NbMo3CN3 (P3m1)

This crystal was derived from TiMo3CN3 (P3m1; itself made from MoN by substitution) by replacing Ti by Nb.

How was it computed?
Our DFT code relaxed the cell in r2SCAN, with our DFT code's soft PAW datasets, plane waves to 500 eV, Gaussian smearing of 0.1 eV. That geometry also served for the hybrid HSE06 (our DFT code). A copy was also relaxed with PBEsol (our DFT code).

Computing times, on virtual CPUs of a shared AMD EPYC server
Method | k-points | One run
r2SCAN (our DFT code) | 14×14×3 | 66 s on 1 CPU
r2SCAN (GPAW) | 14×14×3 | not given
PBEsol (our DFT code) | 14×14×3 | 31 s on 1 CPU
OFR2 (VASP) | 14×14×3 | not given
r2SCAN+SOC (our DFT code) | 14×14×3 | 1.8 min on 2 CPUs
HSE06 (our DFT code) | 11×11×3 | 2.6 min on 4 CPUs
One run is the wall time to compute the 8-atom cell from scratch, at fixed geometry with those k-points, plus any analysis of its bands, orbitals and charges, which differs between methods.

The formation energy's elemental references include diamond-cubic C. HSE06 tends to make a metal's bands too wide and its moments too large, so a GGA is often nearer to measurement. The density of states is a broadened average over interpolated bands, and can be 20% or more from the value at the Fermi level itself.

Where are the atoms?
{"space_group": "P3m1 (No. 156)", "abc_angstrom": [2.891, 2.891, 11.381], "angles": [90, 90, 120], "sites": [["C", "1a", 0, 0, 0.8702], ["N", "1c", 0.6667, 0.3333, 0.3762], ["N", "1a", 0, 0, 0.6292], ["N", "1c", 0.6667, 0.3333, 0.1253], ["Nb", "1b", 0.3333, 0.6667, 0.2501], ["Mo", "1b", 0.3333, 0.6667, 0.7505], ["Mo", "1b", 0.3333, 0.6667, 0.5012], ["Mo", "1b", 0.3333, 0.6667, 0.9973]]}

What does the calculation predict?
Formation energy (eV/atom): r2SCAN gives −0.626, PBEsol gives −0.681
Volume per atom (Å³): r2SCAN gives 10.30, PBEsol gives 10.11
Bulk modulus (GPa): PBEsol gives 367
Density of states at E_F (states/eV per atom): r2SCAN gives 0.31, HSE06 gives 0.24, PBEsol gives 0.32

It has no band gap in r2SCAN, and the states at the Fermi level are mainly Mo d. It has none in HSE06 either. The machine-learned potential SevenNet-l3i5 disagrees on the formation energy, giving −0.444 eV/atom.

What is known of its stability?
At 0 K, the machine-learned potential SevenNet-l3i5 finds it unstable, with imaginary vibration in a supercell of 32 atoms (down to 126i cm⁻¹).